Crystal record: ZrAl7 (Fm-3m)

The starting structure is a calculated one from the Alexandria database (agm003260905).

The geometry is from r2SCAN (our DFT code, 500 eV cutoff) under symmetry constraints. Values from the hybrid HSE06 (our DFT code) and PBEsol (our DFT code) follow a separate relaxation.

Computing times, on virtual CPUs of a shared Intel Xeon server
Method | k-points | One run
r2SCAN (our DFT code) | 8×8×8 | 36 s on 1 CPU
r2SCAN (GPAW) | 8×8×8 | not given
PBEsol (our DFT code) | 8×8×8 | 26 s on 1 CPU
r2SCAN (our DFT code, second run) | 8×8×8 | 20 s on 1 CPU
HSE06 (our DFT code) | 7×7×7 | 38 s on 4 CPUs
HSEsol (our DFT code) | 7×7×7 | 38 s on 4 CPUs
One run is the wall time to compute the 8-atom cell from scratch, at fixed geometry with those k-points, plus any analysis of its bands, orbitals and charges, which differs between methods.

The resistivity is only the part that phonons cause in a perfect, ordered crystal, by the Boltzmann equation with harmonic phonons and no thermal expansion. In tests, half of 74 compounds measured 1.1 to 2 times r2SCAN's value, or 1.2 to 2.1 times PBEsol's, in part from their defects. A quarter measured more, carbides often several times as much, and a few about a third less than was computed. HSE06 tends to make a metal's bands too wide and its moments too large, so a GGA is often nearer to measurement.

Property | Method and value
Formation energy (eV/atom) | r2SCAN gives −0.176, HSE06 gives −0.186, PBEsol gives −0.179
Volume per atom (Å³) | r2SCAN gives 16.83, HSE06 gives 17.00, PBEsol gives 16.86
Resistivity from phonons at 300 K (mean over directions), in μΩ cm | PBEsol gives 17.6
Bulk modulus (GPa) | HSE06 gives 93, PBEsol gives 92

It has no band gap in r2SCAN, and the states at the Fermi level are mainly Al p and Zr d. It has none in HSE06 or HSEsol either.

At 0 K, PBEsol finds no imaginary vibration in a supercell of 64 atoms.

The crystal is cubic (Fm-3m). Its primitive cell in POSCAR format:
ZrAl7
1.0
0 4.0684 4.0684
4.0684 0 4.0684
4.0684 4.0684 0
Al Zr
7 1
Direct
0.5 0.5 0.5
0.5 0 0
0.5 0 0.5
0 0.5 0.5
0 0.5 0
0.5 0.5 0
0 0 0.5
0 0 0